Relaxed structures: Ti2C

In Ti2C, one Ti atom in 16 was replaced by K, Gd or Er. All runs used one cell of 24 atoms, in which the atoms and the lattice relaxed.

K substituting for Ti in Ti2C (I41/amd), 1 in 16, relaxed in PBEsol:
24
Lattice="0 4.34 -4.34 -0.0292 4.308 4.308 8.6558 -0.0292 -0.0292" pbc="T T T"
Ti 1.2 3.171 -3.165
Ti 1.2 1.175 -1.169
Ti 3.219 3.184 -1.156
Ti 5.455 5.476 -1.181
C 1.096 3.226 -1.114
Ti 7.624 3.196 -1.144
Ti 1.002 5.293 -1.072
C 7.536 5.275 -1.132
C 7.536 3.208 0.935
Ti 7.578 5.258 0.918
Ti 3.285 1.001 1.001
C 5.408 1.041 1.041
Ti 1.002 3.268 0.953
C 1.02 5.377 1.037
C 3.212 7.537 1.039
Ti 5.262 7.583 0.966
Ti 5.455 3.159 1.136
Ti 3.15 5.427 1.087
Ti 7.507 1.19 1.19
C 5.258 3.205 3.205
Ti 5.262 5.306 3.242
C 3.212 5.379 3.197
Ti 3.185 3.263 3.263
K 7.824 3.519 3.519

Gd substituting for Ti in Ti2C (I41/amd), 1 in 16, spin-polarized, relaxed in PBEsol:
24
Lattice="0 4.333 -4.333 -0.017 4.315 4.315 8.6438 -0.017 -0.017" pbc="T T T"
C 3.242 3.242 -3.25
Ti 1.189 3.179 -3.16
Ti 1.189 1.173 -1.154
Ti 5.439 5.462 -1.163
C 3.242 1.083 -1.091
C 1.096 3.239 -1.094
Ti 3.207 3.192 -1.141
Ti 7.629 3.226 -1.107
C 7.542 5.309 -1.115
Ti 1.02 5.314 -1.045
Ti 3.29 1.015 1.015
C 7.542 3.218 0.976
Ti 1.02 3.288 0.981
Ti 7.596 5.29 0.957
Ti 5.285 7.606 0.993
C 5.392 1.065 1.065
Ti 5.439 3.17 1.129
C 1.062 5.392 1.059
Ti 3.171 5.449 1.116
Ti 7.493 1.167 1.167
C 5.293 3.22 3.22
Ti 3.214 3.291 3.291
Gd 7.66 3.345 3.345
Ti 5.285 5.326 3.273
